Monoclinic Ta2TiVSi4 from first principles

This crystal was derived from Ta2TiVC4 (P2/m; itself made from VTaC2 by substitution) by replacing C by Si.

Method
Structure relaxed by PBEsol in the program GPAW. Relaxed separately: the machine-learned potential PET-OMat-S.

Computing times, on virtual CPUs of a shared server
Method | k-points | One run
PBEsol (GPAW) | 6×10×6 | 2.3 min on 8 CPUs
PET-OMat-S | n/a | under 1 s on 1 CPU
One run is the wall time to compute the 8-atom cell from scratch, at fixed geometry with those k-points, plus any analysis of its bands, orbitals and charges, which differs between methods.

A machine-learned potential finds that this structure, once disturbed, distorts and gains at least 208 meV per atom. The density of states is a broadened average over interpolated bands, and can be 20% or more from the value at the Fermi level itself.

Properties
Method | Formation energy (eV/atom) | Volume per atom (Å³) | Bulk modulus (GPa) | Density of states at E_F (states/eV per atom)
PBEsol | −0.177 | 15.87 | n/a | 0.68
PET-OMat-S | −0.145 | 16.25 | 140 | n/a

It has no band gap in PBEsol, and the states at the Fermi level are mainly V d and Ta d.

Stability
At 0 K, PET-OMat-S finds it unstable, with imaginary vibration at the zone centre (down to 35i cm⁻¹).

Structure
data_Ta2TiVSi4
_symmetry_space_group_name_H-M 'P2/m'
_symmetry_Int_Tables_number 10
_cell_length_a 6.119
_cell_length_b 3.558
_cell_length_c 6.185
_cell_angle_alpha 90
_cell_angle_beta 109.53
_cell_angle_gamma 90
loop_
_atom_site_label
_atom_site_fract_x
_atom_site_fract_y
_atom_site_fract_z
Si1 0.2351 0 0.7402
Si2 0.2388 0.5 0.2511
Ti1 0 0 0
V1 0 0.5 0.5
Ta1 0.5 0 0.5
Ta2 0.5 0.5 0